Crystal record: ZrMo2SiC4 (P3m1)

The starting structure is that of SiC (P6_3mc), with 1/2 of the Si replaced by Mo and 1/4 of the Si replaced by Zr in one ordered arrangement.

How was it computed?
Structure relaxed by r2SCAN in our DFT code. Relaxed separately: the hybrid HSE06 (our DFT code) and PBEsol (our DFT code).

Computing times, on virtual CPUs of a shared AMD EPYC server
Method | k-points | One run
r2SCAN (our DFT code) | 12×12×4 | 49 s on 1 CPU
r2SCAN (VASP) | 12×12×4 | not given
PBEsol (our DFT code) | 12×12×4 | 56 s on 1 CPU
r2SCAN-L (VASP) | 12×12×4 | not given
TPSS (VASP) | 12×12×4 | not given
HSE06 (our DFT code) | 10×10×3 | 51 s on 4 CPUs
PBEsol+DMFT (w2dynamics) | 12×12×4 | not given
One run is the wall time to compute the 8-atom cell from scratch, at fixed geometry with those k-points, plus any analysis of its bands, orbitals and charges, which differs between methods. DMFT's k-points and times are for primitive cells, which can have fewer atoms, and one run covers its bands and all the iterations of its loop.

The formation energy's elemental references include diamond-cubic C. HSE06 tends to make a metal's bands too wide and its moments too large, so a GGA is often nearer to measurement. The density of states is a broadened average over interpolated bands, and can be 20% or more from the value at the Fermi level itself. The k-mesh alone can make changes of about 3% in the density of states, so its trend here is hardly resolved.

What does the calculation predict?
Formation energy (eV/atom): r2SCAN gives 0.020, HSE06 gives 0.116, PBEsol gives 0.119
Volume per atom (Å³): r2SCAN gives 12.89, HSE06 gives 12.71, PBEsol gives 12.65
Bulk modulus (GPa): HSE06 gives 209, PBEsol gives 204
Density of states at E_F (states/eV per atom): r2SCAN gives 0.32, HSE06 gives 0.24, PBEsol gives 0.34
Shear modulus (GPa): HSE06 gives 81, PBEsol gives 74
Debye temperature from elasticity (K): HSE06 gives 531, PBEsol gives 507

It has no band gap in r2SCAN. It has none in HSE06 either. Dynamical mean-field theory (PBEsol+DMFT in w2dynamics; U = 3.2 eV and J = 0.53 eV on Mo d) describes the paramagnet at 600 K. Such results depend on U and J. The paramagnet is a Fermi liquid. It has a mass enhancement of 1.1 and no large unscreened d moment.

What is known of its stability?
At 0 K, r2SCAN finds no imaginary vibration at the zone centre.

Where are the atoms?
The crystal is trigonal, P3m1 (No. 156), with a = 3.429 Å, c = 10.132 Å. Its sites are C 1a (0, 0, 0.7714), 1c (2/3, 1/3, 0.2172), 1b (1/3, 2/3, 0.4595), 1b (1/3, 2/3, 0.0034); Si 1a (0, 0, 0.9549); Zr 1b (1/3, 2/3, 0.6923); Mo 1c (2/3, 1/3, 0.4263), 1b (1/3, 2/3, 0.2269).